Pt2GeSi (Pmma)

The starting structure is that of CoSi (P2_13), with Co replaced by Pt and half of the Si replaced by Ge in one ordered arrangement.

Structure relaxed by PBE in a DFT program. Relaxed separately: the machine-learned potential PET-OMAD-S and r2SCAN.

Computing times, on virtual CPUs of a shared Intel Xeon (Granite Rapids) server
Method | k-points | One run
PBE | 8×8×8 | 2.1 min on 2 CPUs
r2SCAN | 8×8×8 | 1.9 min on 2 CPUs
PET-OMAD-S | n/a | under 1 s on 1 CPU
One run is the wall time to compute the 8-atom cell from scratch, at fixed geometry with those k-points, plus any analysis of its bands, orbitals and charges, which differs between methods.

The density of states is a broadened average over interpolated bands, and can be 20% or more from the value at the Fermi level itself.

Property | Method and value
Formation energy (eV/atom) | PBE gives −0.471, PET-OMAD-S gives −0.522, r2SCAN gives −0.472
Volume per atom (Å³) | PBE gives 15.64, PET-OMAD-S gives 15.10, r2SCAN gives 15.29
Bulk modulus (GPa) | PBE gives 160, PET-OMAD-S gives 178
Density of states at E_F (states/eV per atom) | PBE gives 0.18, r2SCAN gives 0.16
Shear modulus (GPa) | PBE gives 65, PET-OMAD-S gives 57
Highest phonon at Γ (cm⁻¹) | PBE gives 323, PET-OMAD-S gives 340

It has no band gap in PBE.

At 0 K, PBE finds no imaginary vibration at the zone centre.

data_Pt2GeSi
_symmetry_space_group_name_H-M 'Pmma'
_symmetry_Int_Tables_number 51
_cell_length_a 4.975
_cell_length_b 4.981
_cell_length_c 5.049
_cell_angle_alpha 90
_cell_angle_beta 90
_cell_angle_gamma 90
loop_
_atom_site_label
_atom_site_fract_x
_atom_site_fract_y
_atom_site_fract_z
Si1 0.75 0 0.1741
Ge1 0.25 0.5 0.1676
Pt1 0.25 0 0.322
Pt2 0.25 0.5 0.673